Crystal record: K2Na2MgZn3P4 (Fmm2)

K2Na2MgZn3P4 was modelled from KNaMg2P2 (P4mm) by replacing 75% of the Mg by Zn in an ordered pattern.

How was it computed?
Structure relaxed by r2SCAN in our DFT code. Relaxed separately: the hybrid HSE06 (our DFT code) and PBEsol (our DFT code).

Computing times, on virtual CPUs of a shared AMD EPYC server
Method | k-points | One run
r2SCAN (our DFT code) | 4×4×4 | 64 s on 1 CPU
PBEsol (our DFT code) | 4×4×4 | 48 s on 1 CPU
RS-DDH (our DFT code) | 2×2×2 | 36 s on 1 CPU
HSE06 (our DFT code) | 3×3×3 | 1.7 min on 1 CPU
One run is the wall time to compute the 12-atom cell from scratch, at fixed geometry with those k-points, plus any analysis of its bands, orbitals and charges, which differs between methods. One run of RS-DDH (our DFT code) leaves out the run for its permittivity. Semilocal runs correct the energies, forces and stresses of HSE06 (our DFT code) for a coarse k-mesh, and a single run's time leaves them out.

The formation energy's elemental references include orthorhombic P. The HSE06 k-mesh is coarse, which can put its gap about 0.05 eV off.

What does the calculation predict?
Property | r2SCAN | HSE06 | PBEsol
Band gap (eV) | 1.29 | 1.59 | 0.86
Formation energy (eV/atom) | −0.582 | −0.535 | −0.460
Volume per atom (Å³) | 21.63 | 21.91 | 21.13
Mean static permittivity | 14.4 | n/a | n/a
Bulk modulus (GPa) | n/a | 30 | 32
Harmonic-mean electron mass (m_e) | 0.190 | 0.172 | 0.145

In r2SCAN the gap is nearly direct in this ordered cell; the valence edge is mainly P p; the conduction edge is mainly Zn s, P s and Na s. mBEEF in the program VASP has no result, as its relaxation didn't settle in 14 steps.

What is known of its stability?
At 0 K, r2SCAN finds no imaginary vibration at the zone centre.

Where are the atoms?
data_K2Na2MgZn3P4
_symmetry_space_group_name_H-M 'Fmm2'
_symmetry_Int_Tables_number 42
_cell_length_a 8.291
_cell_length_b 8.328
_cell_length_c 15.038
_cell_angle_alpha 90
_cell_angle_beta 90
_cell_angle_gamma 90
loop_
_atom_site_label
_atom_site_fract_x
_atom_site_fract_y
_atom_site_fract_z
Na1 0 0.2579 0.4054
Zn1 0.25 0.25 0.0635
Zn2 0 0 0.0645
Mg1 0 0 0.5619
P1 0.255 0 0.4655
P2 0 0.2454 0.156
K1 0.2475 0 0.2467